Relaxed structures: PbTe

In PbTe, one Pb atom in 16 was replaced by As, Hf or Ir. All runs used one cell of 32 atoms, in which the atoms and the lattice relaxed.

PbTe (Fm-3m), relaxed in LDA (VASP):
{"group": "Fm-3m", "cell": {"a": 6.398}, "sites": [["Pb", "4a", 0, 0, 0], ["Te", "4b", 0, 0, 0.5]]}

PbTe (Fm-3m), relaxed in HSE06 (VASP):
{"group": "Fm-3m", "cell": {"a": 6.501}, "sites": [["Pb", "4a", 0, 0, 0], ["Te", "4b", 0, 0, 0.5]]}

As substituting for Pb in PbTe (Fm-3m), 1 in 16, relaxed in r2SCAN (VASP):
{"group": "R3m", "cell": {"a": 18.391, "c": 11.4}, "sites": [["As", "3a", 0, 0, 0.9669], ["Pb", "9b", 0.0038, 0.5019, 0.9933], ["Pb", "9b", 0.0842, 0.1684, 0.6594], ["Pb", "9b", 0.1664, 0.0832, 0.3292], ["Pb", "18c", 0.0016, 0.2502, 0.9992], ["Te", "3a", 0, 0, 0.504], ["Te", "9b", 0.0834, 0.1668, 0.1728], ["Te", "9b", 0.1522, 0.0761, 0.8499], ["Te", "9b", 0.167, 0.334, 0.8367], ["Te", "18c", 0.0011, 0.2517, 0.5049]]}

As substituting for Pb in PbTe (Fm-3m), 1 in 16, relaxed in PBEsol (GPAW):
{"group": "R3m", "cell": {"a": 18.094, "c": 11.085}, "sites": [["As", "3a", 0, 0, 0.9926], ["Pb", "9b", 0.0025, 0.5013, 0.9963], ["Pb", "9b", 0.0835, 0.1671, 0.6663], ["Pb", "9b", 0.1658, 0.0829, 0.3321], ["Pb", "18c", 0.0839, 0.417, 0.6666], ["Te", "3a", 0, 0, 0.5012], ["Te", "9b", 0.0794, 0.1589, 0.1595], ["Te", "9b", 0.1543, 0.0771, 0.8462], ["Te", "9b", 0.1667, 0.3334, 0.8346], ["Te", "18c", 0.0003, 0.2502, 0.5005]]}

As substituting for Pb in PbTe (Fm-3m), 1 in 16, relaxed in HSE06 (VASP):
{"group": "R3m", "cell": {"a": 18.303, "c": 11.29}, "sites": [["As", "3a", 0, 0, 0.9709], ["Pb", "9b", 0.0045, 0.5023, 0.9922], ["Pb", "9b", 0.0844, 0.1688, 0.6617], ["Pb", "9b", 0.1662, 0.0831, 0.3315], ["Pb", "18c", 0.0011, 0.2497, 0.0008], ["Te", "3a", 0, 0, 0.5024], ["Te", "9b", 0.0828, 0.1656, 0.1683], ["Te", "9b", 0.1505, 0.0752, 0.8491], ["Te", "9b", 0.167, 0.3341, 0.8347], ["Te", "18c", 0.0011, 0.2513, 0.5016]]}

Hf substituting for Pb in PbTe (Fm-3m), 1 in 16, spin-polarized, relaxed in r2SCAN (VASP):
{"group": "Im-3m", "cell": {"a": 13.032}, "sites": [["Hf", "2a", 0, 0, 0], ["Pb", "6b", 0, 0, 0.5], ["Pb", "24h", 0, 0.2502, 0.2502], ["Te", "8c", 0.25, 0.25, 0.25], ["Te", "12d", 0, 0.25, 0.5], ["Te", "12e", 0, 0, 0.2267]]}

Hf substituting for Pb in PbTe (Fm-3m), 1 in 16, spin-polarized, relaxed in PBEsol (GPAW):
{"group": "Im-3m", "cell": {"a": 12.814}, "sites": [["Hf", "2a", 0, 0, 0], ["Pb", "6b", 0, 0, 0.5], ["Pb", "24h", 0, 0.2501, 0.2501], ["Te", "8c", 0.25, 0.25, 0.25], ["Te", "12d", 0, 0.25, 0.5], ["Te", "12e", 0, 0, 0.2287]]}

Hf substituting for Pb in PbTe (Fm-3m), 1 in 16, spin-polarized, relaxed in LDA (VASP):
{"group": "Im-3m", "cell": {"a": 12.741}, "sites": [["Hf", "2a", 0, 0, 0], ["Pb", "6b", 0, 0, 0.5], ["Pb", "24h", 0, 0.2501, 0.2501], ["Te", "8c", 0.25, 0.25, 0.25], ["Te", "12d", 0, 0.25, 0.5], ["Te", "12e", 0, 0, 0.2289]]}

Ir substituting for Pb in PbTe (Fm-3m), 1 in 16, relaxed in r2SCAN (VASP):
{"group": "R3m", "cell": {"a": 18.336, "c": 11.247}, "sites": [["Ir", "3a", 0, 0, 0.0042], ["Pb", "9b", 0.0156, 0.5078, 0.9806], ["Pb", "9b", 0.0824, 0.1648, 0.6715], ["Pb", "9b", 0.1665, 0.0832, 0.3339], ["Pb", "18c", 0.0855, 0.4172, 0.6643], ["Te", "3a", 0, 0, 0.5028], ["Te", "9b", 0, 0.5, 0.5026], ["Te", "9b", 0.073, 0.1459, 0.1499], ["Te", "9b", 0.1389, 0.0694, 0.8653], ["Te", "18c", 0, 0.25, 0.5026]]}

Ir substituting for Pb in PbTe (Fm-3m), 1 in 16, relaxed in PBEsol (GPAW):
{"group": "R3m", "cell": {"a": 18.046, "c": 11.076}, "sites": [["Ir", "3a", 0, 0, 0.0052], ["Pb", "9b", 0.0178, 0.5089, 0.9792], ["Pb", "9b", 0.0824, 0.1649, 0.6712], ["Pb", "9b", 0.167, 0.0835, 0.335], ["Pb", "18c", 0.085, 0.4171, 0.665], ["Te", "3a", 0, 0, 0.5027], ["Te", "9b", 0.0723, 0.1446, 0.1484], ["Te", "9b", 0.1386, 0.0693, 0.8654], ["Te", "9b", 0.1667, 0.3334, 0.836], ["Te", "18c", 0.0001, 0.25, 0.5027]]}

Ir substituting for Pb in PbTe (Fm-3m), 1 in 16, relaxed in LDA (VASP):
{"group": "R3m", "cell": {"a": 17.961, "c": 11.003}, "sites": [["Ir", "3a", 0, 0, 0.0048], ["Pb", "9b", 0.0164, 0.5082, 0.9822], ["Pb", "9b", 0.0825, 0.165, 0.6706], ["Pb", "9b", 0.167, 0.0835, 0.3347], ["Pb", "18c", 0.0847, 0.4171, 0.6651], ["Te", "3a", 0, 0, 0.5023], ["Te", "9b", 0.0726, 0.1451, 0.1485], ["Te", "9b", 0.1396, 0.0698, 0.864], ["Te", "9b", 0.1667, 0.3334, 0.8355], ["Te", "18c", 0.0834, 0.4166, 0.1692]]}
